Computed properties of In4N3Cl3 (Cm)

The starting structure is that of Ga2O3 (C2/m), with O replaced by equal parts of N and Cl and Ga replaced by In in one ordered arrangement.

Method
The geometry is from PBEsol (VASP, 520 eV cutoff) under symmetry constraints. Single-point runs followed with the hybrid HSE06@PBE (GPAW) and r2SCAN+rVV10 (VASP). Values from the machine-learned potential PET-OMat-S follow a separate relaxation.

Computing times, on virtual CPUs of a shared server
Method | k-points | One run
PBEsol (VASP) | 6×3×6 | not given
r2SCAN+rVV10 (VASP) | 6×3×6 | not given
HSE06@PBE (GPAW) | 4×2×4 | 23 min on 4 CPUs
PET-OMat-S | n/a | under 1 s on 1 CPU
One run is the wall time to compute the 10-atom cell from scratch, at fixed geometry with those k-points, plus any analysis of its bands, orbitals and charges, which differs between methods.

The HSE06@PBE k-mesh misses a band edge, which was reached by a step of 0.18 eV along the PBEsol bands.

Properties
Property | Method and value
Band gap (eV) | PBEsol gives 0.12, HSE06@PBE gives 0.41, r2SCAN+rVV10 gives 0.32
Formation energy (eV/atom) | PBEsol gives −0.166, PET-OMat-S gives −0.214
Volume per atom (Å³) | PBEsol gives 20.59, PET-OMat-S gives 22.02
Bulk modulus (GPa) | PBEsol gives 40, PET-OMat-S gives 32
Shear modulus (GPa) | PBEsol gives 12, PET-OMat-S gives 12
Debye temperature from elasticity (K) | PBEsol gives 194, PET-OMat-S gives 189

Stability
At 0 K, PBEsol finds no imaginary vibration at the zone centre, though PET-OMat-S finds a vibration that is very soft or unstable.

Structure
The crystal is monoclinic (Cm). Its primitive cell in extended XYZ format, in Å:
10
Lattice="0 3.7823 0 -1.7734 0 7.6087 7.1942 -1.8911 -0.1691" pbc="T T T"
N -0.307 1.891 1.881
N 5.597 0 5.146
N 3.793 1.891 6.856
Cl 1.508 0 4.367
Cl 3.997 1.891 2.942
Cl 2.364 0 0.485
In 1.663 1.891 2.291
In 3.58 0 5.997
In -1.177 0 5.949
In 6.086 1.891 1.284